Relaxed structures: CrB4

Films of CrB4 with (110) faces were cut to different thicknesses. Each has the bulk's composition, and bare surfaces. The in-plane lattice was held at the bulk's, and all atoms relaxed.

CrB4 (Immm), relaxed in LDA:
{"group": "Immm", "cell": {"a": 2.807, "b": 4.675, "c": 5.423}, "sites": [["B", "8l", 0, 0.1959, 0.3424], ["Cr", "2a", 0, 0, 0]]}

CrB4 (Immm), relaxed in r2SCAN+rVV10:
{"group": "Immm", "cell": {"a": 2.844, "b": 4.727, "c": 5.459}, "sites": [["B", "8l", 0, 0.1959, 0.3422], ["Cr", "2a", 0, 0, 0]]}

The (110) surface of CrB4 (Immm), 4.8 Å film, relaxed in LDA (doubtful):
10
Lattice="3.8453 0 0 -0.0215 3.8453 0 0 0 16.3492" pbc="T T F"
B 0.888 0.267 6.63
B 3.562 2.955 6.63
Cr 2.824 1.016 7.041
B 0.844 1.787 7.356
B 2.041 2.992 7.356
B 2.576 0.065 8.994
B 3.774 1.269 8.994
Cr 1.793 2.041 9.309
B 1.055 0.101 9.719
B 3.729 2.79 9.719

The (110) surface of CrB4 (Immm), 4.8 Å film, relaxed in r2SCAN+rVV10 (doubtful):
10
Lattice="3.8805 -0.0092 0 -0.0309 3.8804 0 0 0 16.3492" pbc="T T F"
B 0.897 0.264 6.605
B 3.591 2.973 6.605
Cr 2.848 1.018 7.026
B 0.85 1.797 7.339
B 2.057 3.011 7.339
B 2.595 0.062 9.01
B 3.802 1.276 9.01
Cr 1.804 2.055 9.323
B 1.061 0.1 9.745
B 3.755 2.81 9.745

The (110) surface of CrB4 (Immm), 7.2 Å film, relaxed in LDA (doubtful):
15
Lattice="3.8453 0 0 -0.0215 3.8453 0 0 0 18.7558" pbc="T T F"
B 0.878 0.275 6.625
B 3.554 2.965 6.625
Cr 2.817 1.023 7.053
B 0.835 1.799 7.362
B 2.029 3 7.362
B 2.56 0.066 8.911
B 3.772 1.285 8.911
Cr 1.796 2.038 9.378
B 1.054 0.163 9.845
B 3.666 2.79 9.845
B 1.563 1.075 11.394
B 2.758 2.276 11.394
Cr 0.776 3.052 11.703
B 0.039 1.11 12.13
B 2.714 3.8 12.13

The (110) surface of CrB4 (Immm), 7.2 Å film, relaxed in r2SCAN+rVV10 (doubtful):
15
Lattice="3.8805 -0.0092 0 -0.0309 3.8804 0 0 0 18.7558" pbc="T T F"
B 0.889 0.27 6.584
B 3.585 2.981 6.584
Cr 2.845 1.021 7.025
B 0.844 1.807 7.332
B 2.048 3.018 7.332
B 2.581 0.06 8.904
B 3.804 1.29 8.904
Cr 1.808 2.052 9.378
B 1.066 0.163 9.852
B 3.692 2.805 9.852
B 1.568 1.086 11.423
B 2.772 2.297 11.423
Cr 0.771 3.083 11.731
B 0.031 1.123 12.172
B 2.727 3.834 12.172

The (110) surface of CrB4 (Immm), 9.6 Å film, relaxed in LDA (doubtful):
20
Lattice="3.8453 0 0 -0.0215 3.8453 0 0 0 21.1623" pbc="T T F"
B 0.876 0.278 6.616
B 3.551 2.968 6.616
Cr 2.814 1.025 7.058
B 0.833 1.802 7.35
B 2.027 3.002 7.35
B 2.555 0.071 8.904
B 3.767 1.29 8.904
Cr 1.792 2.041 9.395
B 1.041 0.17 9.847
B 3.659 2.803 9.847
B 1.548 1.078 11.316
B 2.754 2.291 11.316
Cr 0.776 3.052 11.767
B 0.035 1.178 12.258
B 2.646 3.804 12.258
B 0.542 2.092 13.812
B 1.735 3.292 13.812
Cr 3.621 0.223 14.104
B 1.714 0.971 14.546
B 2.862 2.126 14.546

The (110) surface of CrB4 (Immm), 9.6 Å film, relaxed in r2SCAN+rVV10 (doubtful):
20
Lattice="3.8805 -0.0092 0 -0.0309 3.8804 0 0 0 21.1623" pbc="T T F"
B 0.888 0.271 6.56
B 3.584 2.982 6.56
Cr 2.844 1.021 7.014
B 0.843 1.808 7.305
B 2.046 3.018 7.305
B 2.577 0.064 8.882
B 3.8 1.293 8.882
Cr 1.805 2.054 9.382
B 1.054 0.169 9.837
B 3.687 2.817 9.837
B 1.557 1.085 11.325
B 2.773 2.308 11.325
Cr 0.774 3.08 11.781
B 0.033 1.19 12.281
B 2.66 3.831 12.281
B 0.533 2.116 13.857
B 1.736 3.326 13.857
Cr 3.647 0.223 14.148
B 1.723 0.983 14.603
B 2.876 2.143 14.603
